Computed properties of PdNi2AgCu2 (Cmmm)

This crystal was modelled from PdNi2AgIn2 (Cmmm; itself made from NiIn by substitution) by replacing In by Cu.

Method
The geometry is from r2SCAN (our DFT code, 500 eV cutoff) under symmetry constraints. Single-point runs followed with PBEsol+SOC (VASP). Values from the hybrid HSE06 (our DFT code) and PBEsol (our DFT code) follow a separate relaxation.

Computing times, on virtual CPUs of a shared AMD EPYC server
Method | k-points | One run
r2SCAN (our DFT code) | 8×8×9 | 2.1 min on 1 CPU
PBEsol (our DFT code) | 8×8×9 | 71 s on 1 CPU
PBEsol+SOC (VASP) | 8×8×9 | not given
rMS-RPBEl (VASP) | 8×8×9 | not given
HSE03 (our DFT code) | 7×7×7 | 1.7 min on 8 CPUs
HSE06 (our DFT code) | 7×7×7 | 1.7 min on 8 CPUs
One run is the wall time to compute the 6-atom cell from scratch, at fixed geometry with those k-points, plus any analysis of its bands, orbitals and charges, which differs between methods.

A machine-learned potential finds that this structure, once disturbed, distorts and gains at least 192 meV per atom. r2SCAN tends to overstate a metal's moments. HSE06 tends to make a metal's bands too wide and its moments too large, so a GGA is often nearer to measurement. The density of states is a broadened average over interpolated bands, and can be 20% or more from the value at the Fermi level itself. The spins were started parallel, and another order may lie lower.

Structure
The crystal is orthorhombic, Cmmm (No. 65), with a = 5.175 Å, b = 8.788 Å, c = 3.932 Å. Its sites are Ni 4e (1/4, 1/4, 0); Pd 2a (0, 0, 0); Ag 2b (0, 1/2, 0); Cu 4j (0, 0.191, 1/2).

Stability
At 0 K, r2SCAN finds it unstable, with imaginary vibration at the zone centre (down to 63i cm⁻¹). In r2SCAN it is unstable against its elements.

Properties
Property | Method and value
Formation energy (eV/atom) | r2SCAN gives 0.360, PBEsol gives 0.380
Spin moment per atom (μB) | r2SCAN gives 0.20, HSE06 gives 0.32, PBEsol gives 0.14, PBEsol+SOC gives 0.14
Volume per atom (Å³) | r2SCAN gives 14.90, PBEsol gives 14.62
Bulk modulus (GPa) | PBEsol gives 135
Density of states at E_F (states/eV per atom) | r2SCAN gives 0.79, HSE06 gives 0.26, PBEsol gives 1.06, PBEsol+SOC gives 1.07
Shear modulus (GPa) | PBEsol gives 54
Debye temperature from elasticity (K) | PBEsol gives 341
Highest phonon at Γ (cm⁻¹) | r2SCAN gives 291, PBEsol gives 302

It has no band gap in r2SCAN. It has none in HSE03 or HSE06 either.